Relaxed structures: Mg5In

Films of Mg5In with (10-10) faces were cut to different thicknesses. Each has the bulk's composition, and bare surfaces. Indices refer to the conventional cell of the ordered crystal (P-62m). On the hexagonal axes of the simpler crystal in which Mg and In aren't told apart, (10-10) is of the type {11-20}. The in-plane lattice was held at the bulk's, and all atoms relaxed.

The (10-10) surface of Mg5In (P-62m), 4.8 Å film, relaxed in PBE (VASP):
6
Lattice="5.5564 0 0 0 5.153 0 0 0 16.208" pbc="T T F"
Mg 3.753 0 6.546
Mg 5.531 2.576 6.514
Mg 0.963 0 8.104
In 2.696 2.576 8.104
Mg 3.753 0 9.662
Mg 5.531 2.576 9.694

The (10-10) surface of Mg5In (P-62m), 9.6 Å film, relaxed in PBE (VASP):
12
Lattice="5.5564 0 0 0 5.153 0 0 0 21.02" pbc="T T F"
Mg 3.785 0 6.592
Mg 5.509 2.576 6.551
In 2.73 2.576 8.044
Mg 0.967 0 8.078
Mg 3.709 0 9.725
Mg 5.526 2.576 9.728
Mg 0.931 0 11.295
Mg 2.748 2.576 11.292
Mg 3.745 0 12.942
In 5.508 2.576 12.976
Mg 1.007 0 14.428
Mg 2.731 2.576 14.469

The (10-10) surface of Mg5In (P-62m), 14.4 Å film, relaxed in PBE (VASP):
18
Lattice="5.5564 0 0 0 5.153 0 0 0 25.832" pbc="T T F"
Mg 5.54 2.576 6.531
Mg 3.801 0 6.599
In 2.736 2.576 8.013
Mg 0.972 0 8.065
Mg 3.697 0 9.721
Mg 5.539 2.576 9.701
Mg 0.918 0 11.319
Mg 2.749 2.576 11.304
Mg 3.688 0 12.916
In 5.526 2.576 12.916
Mg 0.918 0 14.513
Mg 2.749 2.576 14.528
Mg 3.697 0 16.111
Mg 5.539 2.576 16.131
Mg 0.972 0 17.767
In 2.736 2.576 17.819
Mg 3.801 0 19.233
Mg 5.54 2.576 19.301

The (10-10) surface of Mg5In (P-62m), 19.2 Å film, relaxed in PBE (VASP):
24
Lattice="5.5564 0 0 0 5.153 0 0 0 30.644" pbc="T T F"
Mg 5.523 2.576 6.531
Mg 3.79 0 6.585
In 2.724 2.576 8.022
Mg 0.965 0 8.067
Mg 3.699 0 9.72
Mg 5.538 2.576 9.707
Mg 0.932 0 11.31
Mg 2.759 2.576 11.284
Mg 3.709 0 12.914
In 5.55 2.576 12.914
Mg 0.925 0 14.51
Mg 2.781 2.576 14.515
Mg 3.703 0 16.134
Mg 0.003 2.576 16.129
Mg 0.931 0 17.73
In 2.772 2.576 17.73
Mg 3.71 0 19.334
Mg 5.537 2.576 19.36
Mg 0.92 0 20.924
Mg 2.759 2.576 20.937
Mg 3.743 0 22.577
In 5.502 2.576 22.622
Mg 1.011 0 24.059
Mg 2.745 2.576 24.113
